Relaxed structures: Ga3AlP2As2

In Ga3AlP2As2, one As atom in 8 was replaced by Ge, Sn or Te. All runs used one cell of 32 atoms, in which the atoms and the lattice relaxed.

Ga3AlP2As2 (P-4m2), relaxed in HISS:
{"group": "P-4m2", "cell": {"a": 3.919, "c": 11.072}, "sites": [["Al", "1b", 0.5, 0.5, 0], ["As", "2g", 0, 0.5, 0.6289], ["Ga", "1c", 0.5, 0.5, 0.5], ["Ga", "2e", 0, 0, 0.2418], ["P", "2g", 0, 0.5, 0.1209]]}

Ge substituting for As in Ga3AlP2As2 (P-4m2), 1 in 8, spin-polarized, relaxed in r2SCAN:
32
Lattice="0 7.8447 0 -7.8408 0 0 -3.9204 -3.9223 11.2213" pbc="T T T"
Al -5.881 1.972 0.009
Al -5.881 5.873 0.009
P -7.852 1.972 1.343
P -3.909 1.972 1.343
P -7.852 5.873 1.343
P -3.909 5.873 1.343
Ga -7.812 0 2.681
Ga -3.949 0 2.681
Ga -7.84 3.922 2.713
Ga -3.921 3.922 2.713
Ge -5.881 0 4.172
As -1.96 0 4.158
As -5.881 3.922 4.171
As -1.96 3.922 4.161
Ga -5.881 -1.937 5.636
Ga -5.881 1.937 5.636
Ga -1.96 1.962 5.603
Ga -1.96 5.883 5.603
As -7.848 -1.976 7.067
As -3.913 -1.976 7.067
As -7.848 1.976 7.067
As -3.913 1.976 7.067
Ga -7.85 0 8.501
Ga -3.912 0 8.501
Ga -7.854 3.922 8.537
Ga -3.907 3.922 8.537
P -5.881 0 9.838
P -9.801 0 9.865
P -9.801 3.922 9.901
P -5.881 3.922 9.87
Al -5.881 -1.948 11.204
Al -5.881 1.948 11.204

Ge substituting for As in Ga3AlP2As2 (P-4m2), 1 in 8, spin-polarized, relaxed in PBEsol:
32
Lattice="0 7.8374 0 -7.8213 0 0 -3.9106 -3.9187 11.2008" pbc="T T T"
Al -5.866 1.972 0.01
Al -5.866 5.866 0.01
P -7.834 1.971 1.343
P -3.898 1.971 1.343
P -7.834 5.866 1.343
P -3.898 5.866 1.343
Ga -7.791 0 2.67
Ga -3.941 0 2.67
Ga -7.819 3.919 2.708
Ga -3.913 3.919 2.708
As -1.955 0 4.149
Ge -5.866 0 4.17
As -5.866 3.919 4.166
As -1.955 3.919 4.152
Ga -5.866 -1.938 5.62
Ga -5.866 1.938 5.62
Ga -1.955 1.96 5.592
Ga -1.955 5.878 5.592
As -7.828 -1.976 7.055
As -3.904 -1.976 7.055
As -7.828 1.976 7.055
As -3.904 1.976 7.055
Ga -7.831 0 8.485
Ga -3.901 0 8.485
Ga -7.837 3.919 8.526
Ga -3.895 3.919 8.526
P -9.777 0 9.845
P -5.866 0 9.815
P -9.777 3.919 9.887
P -5.866 3.919 9.852
Al -5.866 -1.945 11.181
Al -5.866 1.945 11.181

Ge substituting for As in Ga3AlP2As2 (P-4m2), 1 in 8, spin-polarized, relaxed in r2SCAN+D3(BJ)-ATM:
32
Lattice="0 7.8155 0 -7.8133 0 0 -3.9066 -3.9078 11.1819" pbc="T T T"
Al -5.86 1.965 0.009
Al -5.86 5.851 0.009
P -7.825 1.964 1.339
P -3.895 1.964 1.339
P -7.825 5.851 1.339
P -3.895 5.851 1.339
Ga -7.785 0 2.672
Ga -3.935 0 2.672
Ga -7.812 3.908 2.704
Ga -3.908 3.908 2.704
As -1.953 0 4.142
As -1.953 3.908 4.146
Ge -5.86 0 4.156
As -5.86 3.908 4.157
Ga -5.86 -1.93 5.616
Ga -5.86 1.93 5.616
Ga -1.953 1.954 5.583
Ga -1.953 5.862 5.583
As -7.821 -1.969 7.042
As -3.899 -1.969 7.042
As -7.821 1.969 7.042
As -3.899 1.969 7.042
Ga -7.822 0 8.471
Ga -3.897 0 8.471
Ga -7.827 3.908 8.508
Ga -3.893 3.908 8.508
P -9.767 0 9.83
P -5.86 0 9.802
P -5.86 3.908 9.835
P -9.767 3.908 9.866
Al -5.86 -1.94 11.164
Al -5.86 1.94 11.164

Sn substituting for As in Ga3AlP2As2 (P-4m2), 1 in 8, relaxed in r2SCAN:
32
Lattice="0 7.8649 0 -7.8916 0 0 -3.9458 -3.9325 11.2833" pbc="T T T"
Al -5.919 1.988 0.02
Al -5.919 5.877 0.02
P -7.923 1.999 1.32
P -3.914 1.999 1.32
P -7.923 5.866 1.32
P -3.914 5.866 1.32
Ga -7.952 0 2.614
Ga -3.885 0 2.614
Ga -7.905 3.932 2.727
Ga -3.933 3.932 2.727
Sn -5.919 0 4.187
As -1.973 0 4.17
As -5.919 3.932 4.187
As -1.973 3.932 4.182
Ga -1.973 1.971 5.627
Ga -1.973 5.894 5.627
Ga -5.919 2.038 5.774
Ga -5.919 5.827 5.774
As -7.929 -2.001 7.132
As -3.909 -2.001 7.132
As -7.929 2.001 7.132
As -3.909 2.001 7.132
Ga -7.91 0 8.539
Ga -3.928 0 8.539
Ga -7.93 3.932 8.624
Ga -3.907 3.932 8.624
P -5.919 0 9.846
P -9.865 0 9.918
P -5.919 3.932 9.922
P -9.865 3.932 10.004
Al -5.919 -1.931 11.229
Al -5.919 1.931 11.229

Sn substituting for As in Ga3AlP2As2 (P-4m2), 1 in 8, relaxed in PBEsol:
32
Lattice="0 7.859 0 -7.8676 0 0 -3.9338 -3.9295 11.2561" pbc="T T T"
Al -5.901 1.99 0.022
Al -5.901 5.869 0.022
P -7.9 2 1.32
P -3.901 2 1.32
P -7.9 5.859 1.32
P -3.901 5.859 1.32
Ga -7.926 0 2.599
Ga -3.876 0 2.599
Ga -7.878 3.93 2.722
Ga -3.923 3.93 2.722
Sn -5.901 0 4.187
As -1.967 0 4.16
As -5.901 3.93 4.178
As -1.967 3.93 4.172
Ga -1.967 1.97 5.613
Ga -1.967 5.889 5.613
Ga -5.901 2.039 5.753
Ga -5.901 5.82 5.753
As -7.905 -2.003 7.116
As -3.896 -2.003 7.116
As -7.905 2.003 7.116
As -3.896 2.003 7.116
Ga -7.887 0 8.515
Ga -3.915 0 8.515
Ga -7.909 3.93 8.609
Ga -3.892 3.93 8.609
P -5.901 0 9.815
P -9.834 0 9.891
P -5.901 3.93 9.899
P -9.834 3.93 9.99
Al -5.901 -1.927 11.198
Al -5.901 1.927 11.198

Sn substituting for As in Ga3AlP2As2 (P-4m2), 1 in 8, relaxed in r2SCAN+D3(BJ)-ATM:
32
Lattice="0 7.8303 0 -7.8678 0 0 -3.9339 -3.9152 11.2407" pbc="T T T"
Al -5.901 1.98 0.022
Al -5.901 5.851 0.022
P -7.9 1.99 1.315
P -3.902 1.99 1.315
P -7.9 5.84 1.315
P -3.902 5.84 1.315
Ga -7.93 0 2.607
Ga -3.872 0 2.607
Ga -7.882 3.915 2.716
Ga -3.92 3.915 2.716
Sn -5.901 0 4.166
As -1.967 0 4.152
As -5.901 3.915 4.17
As -1.967 3.915 4.165
Ga -1.967 1.961 5.604
Ga -1.967 5.869 5.604
Ga -5.901 2.029 5.755
Ga -5.901 5.802 5.755
As -7.907 -1.993 7.105
As -3.895 -1.993 7.105
As -7.907 1.993 7.105
As -3.895 1.993 7.105
Ga -7.887 0 8.507
Ga -3.915 0 8.507
Ga -7.907 3.915 8.593
Ga -3.895 3.915 8.593
P -5.901 0 9.806
P -9.835 0 9.88
P -5.901 3.915 9.884
P -9.835 3.915 9.968
Al -5.901 -1.921 11.186
Al -5.901 1.921 11.186

Sn substituting for As in Ga3AlP2As2 (P-4m2), 1 in 8, relaxed in HSE06:
32
Lattice="0 7.8512 0 -7.9188 0 0 -3.9594 -3.9256 11.3272" pbc="T T T"
Al -5.939 1.984 0.024
Al -5.939 5.867 0.024
P -7.951 1.995 1.317
P -3.927 1.995 1.317
P -7.951 5.856 1.317
P -3.927 5.856 1.317
Ga -7.988 0 2.624
Ga -3.89 0 2.624
Ga -7.937 3.926 2.729
Ga -3.941 3.926 2.729
Sn -5.939 0 4.173
As -1.98 0 4.173
As -5.939 3.926 4.197
As -1.98 3.926 4.193
Ga -1.98 1.963 5.644
Ga -1.98 5.888 5.644
Ga -5.939 2.032 5.819
Ga -5.939 5.819 5.819
As -7.962 -1.996 7.163
As -3.916 -1.996 7.163
As -7.962 1.996 7.163
As -3.916 1.996 7.163
Ga -7.939 0 8.583
Ga -3.939 0 8.583
Ga -7.957 3.926 8.665
Ga -3.921 3.926 8.665
P -5.939 0 9.886
P -9.898 0 9.963
P -9.898 3.926 10.045
P -5.939 3.926 9.963
Al -5.939 -1.927 11.273
Al -5.939 1.927 11.273

Te substituting for As in Ga3AlP2As2 (P-4m2), 1 in 8, relaxed in r2SCAN:
32
Lattice="0 7.9558 0 -7.9406 0 0 -3.9703 -3.9779 11.1231" pbc="T T T"
P -7.952 2.02 1.307
P -3.958 2.02 1.307
P -7.952 5.936 1.307
P -3.958 5.936 1.307
Ga -8.098 0 2.536
Ga -3.813 0 2.536
Ga -7.96 3.978 2.676
Ga -3.95 3.978 2.676
Te -5.955 0 4.135
As -1.985 0 4.142
As -5.955 3.978 4.103
As -1.985 3.978 4.12
Ga -1.985 2.009 5.551
Ga -1.985 5.947 5.551
Ga -5.955 2.156 5.703
Ga -5.955 5.8 5.703
As -7.975 -2.003 7.029
As -3.936 -2.003 7.029
As -7.975 2.003 7.029
As -3.936 2.003 7.029
Ga -7.944 0 8.447
Ga -3.967 0 8.447
Ga -7.959 3.978 8.485
Ga -3.951 3.978 8.485
P -9.926 0 9.786
P -5.955 0 9.757
P -9.926 3.978 9.827
P -5.955 3.978 9.792
Al -9.926 -1.979 11.119
Al -5.955 -1.971 11.087
Al -9.926 1.979 11.119
Al -5.955 1.971 11.087

Te substituting for As in Ga3AlP2As2 (P-4m2), 1 in 8, relaxed in PBEsol:
32
Lattice="0 7.9546 0 -7.926 0 0 -3.963 -3.9773 11.0829" pbc="T T T"
P -7.936 2.021 1.305
P -3.953 2.021 1.305
P -7.936 5.934 1.305
P -3.953 5.934 1.305
Ga -8.084 0 2.522
Ga -3.805 0 2.522
Ga -7.946 3.977 2.663
Ga -3.943 3.977 2.663
Te -5.944 0 4.114
As -1.982 0 4.128
As -5.944 3.977 4.083
As -1.982 3.977 4.103
Ga -1.981 2.009 5.53
Ga -1.981 5.945 5.53
Ga -5.944 2.153 5.679
Ga -5.944 5.802 5.679
As -7.962 -2.001 7.008
As -3.927 -2.001 7.008
As -7.962 2.001 7.008
As -3.927 2.001 7.008
Ga -7.929 0 8.421
Ga -3.96 0 8.421
Ga -7.943 3.977 8.456
Ga -3.946 3.977 8.456
P -9.907 0 9.749
P -5.944 0 9.723
P -9.907 3.977 9.79
P -5.944 3.977 9.757
Al -5.944 -1.972 11.048
Al -5.944 1.972 11.048
Al -9.907 -1.979 11.077
Al -9.907 1.979 11.077

Te substituting for As in Ga3AlP2As2 (P-4m2), 1 in 8, relaxed in r2SCAN+D3(BJ)-ATM:
32
Lattice="0 7.9245 0 -7.912 0 0 -3.956 -3.9623 11.0799" pbc="T T T"
P -7.924 2.012 1.302
P -3.944 2.012 1.302
P -7.924 5.913 1.302
P -3.944 5.913 1.302
Ga -8.069 0 2.527
Ga -3.799 0 2.527
Ga -7.932 3.962 2.665
Ga -3.936 3.962 2.665
Te -5.934 0 4.12
As -1.978 0 4.127
As -5.934 3.962 4.085
As -1.978 3.962 4.103
Ga -1.978 2.001 5.529
Ga -1.978 5.924 5.529
Ga -5.934 2.149 5.682
Ga -5.934 5.776 5.682
As -7.947 -1.994 7.002
As -3.921 -1.994 7.002
As -7.947 1.994 7.002
As -3.921 1.994 7.002
Ga -7.916 0 8.415
Ga -3.952 0 8.415
Ga -7.931 3.962 8.452
Ga -3.937 3.962 8.452
P -9.89 0 9.748
P -5.934 0 9.719
P -9.89 3.962 9.789
P -5.934 3.962 9.752
Al -5.934 -1.964 11.043
Al -5.934 1.964 11.043
Al -9.89 -1.97 11.076
Al -9.89 1.97 11.076

Te substituting for As in Ga3AlP2As2 (P-4m2), 1 in 8, relaxed in HSE06:
32
Lattice="0 7.9511 0 -7.9308 0 0 -3.9654 -3.9755 11.202" pbc="T T T"
P -7.942 2.017 1.315
P -3.954 2.017 1.315
P -7.942 5.935 1.315
P -3.954 5.935 1.315
Ga -8.094 0 2.551
Ga -3.802 0 2.551
Ga -7.945 3.976 2.691
Ga -3.951 3.976 2.691
As -5.948 3.976 4.133
As -1.983 3.976 4.145
Te -5.948 0 4.166
As -1.983 0 4.171
Ga -1.983 2.007 5.59
Ga -1.983 5.944 5.59
Ga -5.948 2.158 5.747
Ga -5.948 5.794 5.747
As -7.967 -2.001 7.079
As -3.929 -2.001 7.079
As -7.967 2.001 7.079
As -3.929 2.001 7.079
Ga -7.937 0 8.506
Ga -3.96 0 8.506
Ga -7.948 3.976 8.542
Ga -3.948 3.976 8.542
P -5.948 0 9.831
P -9.914 0 9.859
P -9.914 3.976 9.9
P -5.948 3.976 9.861
Al -9.914 -1.975 11.2
Al -5.948 -1.976 11.169
Al -9.914 1.975 11.2
Al -5.948 1.976 11.169
